Relaxed structures: HfZr3N4

The amount of Bi in HfZr3N4 was varied, by putting it in place of one Zr atom (site 1 of 2) in cells of 32 and 16 atoms. In each cell the atoms and the lattice relaxed.

Bi substituting for Zr (site 1 of 2) in HfZr3N4 (Pmmm), 8.33% Bi, relaxed in r2SCAN (VASP):
{"group": "Fmm2", "cell": {"a": 9.2, "b": 13.01, "c": 13.063}, "sites": [["Bi", "4a", 0, 0, 0.8762], ["Hf", "16e", 0.245, 0.1267, 0.2479], ["N", "8b", 0.25, 0.25, 0.1309], ["N", "8b", 0.25, 0.25, 0.3696], ["N", "8c", 0, 0.1245, 0.5], ["N", "8c", 0, 0.1254, 0.2499], ["N", "8c", 0, 0.1287, 0.7464], ["N", "8c", 0, 0.1292, 0.0043], ["N", "8d", 0.2412, 0, 0.3672], ["N", "8d", 0.2493, 0, 0.6299], ["Zr", "4a", 0, 0, 0.1277], ["Zr", "4a", 0, 0, 0.3784], ["Zr", "4a", 0, 0, 0.6199], ["Zr", "8c", 0, 0.2457, 0.3768], ["Zr", "8c", 0, 0.2484, 0.623], ["Zr", "16e", 0.2463, 0.1282, 0.5025]]}

Bi substituting for Zr (site 1 of 2) in HfZr3N4 (Pmmm), 8.33% Bi, relaxed in PBE (VASP):
{"group": "Fmm2", "cell": {"a": 9.228, "b": 13.051, "c": 13.09}, "sites": [["Bi", "4a", 0, 0, 0.8766], ["Hf", "16e", 0.2453, 0.1266, 0.248], ["N", "8b", 0.25, 0.25, 0.1297], ["N", "8b", 0.25, 0.25, 0.3706], ["N", "8c", 0, 0.1247, 0.5], ["N", "8c", 0, 0.1253, 0.2499], ["N", "8c", 0, 0.1287, 0.7461], ["N", "8c", 0, 0.1298, 0.0044], ["N", "8d", 0.2411, 0, 0.3683], ["N", "8d", 0.2493, 0, 0.6292], ["Zr", "4a", 0, 0, 0.1279], ["Zr", "4a", 0, 0, 0.3777], ["Zr", "4a", 0, 0, 0.6202], ["Zr", "8c", 0, 0.2459, 0.3764], ["Zr", "8c", 0, 0.2488, 0.6235], ["Zr", "16e", 0.2463, 0.1277, 0.5023]]}

Bi substituting for Zr (site 1 of 2) in HfZr3N4 (Pmmm), 16.7% Bi, relaxed in r2SCAN (VASP):
16
Lattice="-3.2931 4.6163 0 -3.2931 -4.6163 0 3.2931 0 6.5846" pbc="T T T"
N 0 -0.104 1.518
N -3.293 0.104 1.518
Bi -3.293 -2.308 1.7
Zr -3.293 2.308 1.703
N -1.534 -2.308 3.323
N -1.759 2.308 3.323
Zr -1.647 0 3.381
Zr 1.647 0 3.381
Zr 0 -2.308 4.932
Zr 0 2.308 4.888
N -3.293 0.02 5.025
N 0 -0.02 5.025
Hf -1.647 0 6.514
Hf 1.647 0 6.514
N -1.583 2.308 6.55
N 1.583 2.308 6.55

Bi substituting for Zr (site 1 of 2) in HfZr3N4 (Pmmm), 16.7% Bi, relaxed in PBE (VASP):
16
Lattice="-3.3041 4.6343 0 -3.3041 -4.6343 0 3.3041 0 6.5931" pbc="T T T"
N 0 -0.103 1.538
N -3.304 0.103 1.538
Bi -3.304 -2.317 1.689
Zr -3.304 2.317 1.706
N -1.548 -2.317 3.333
N -1.756 2.317 3.333
Zr -1.652 0 3.378
Zr 1.652 0 3.378
Zr 0 -2.317 4.941
Zr 0 2.317 4.902
N -3.304 0.015 5.015
N 0 -0.015 5.015
Hf -1.652 0 6.527
Hf 1.652 0 6.527
N -1.58 2.317 6.556
N 1.58 2.317 6.556
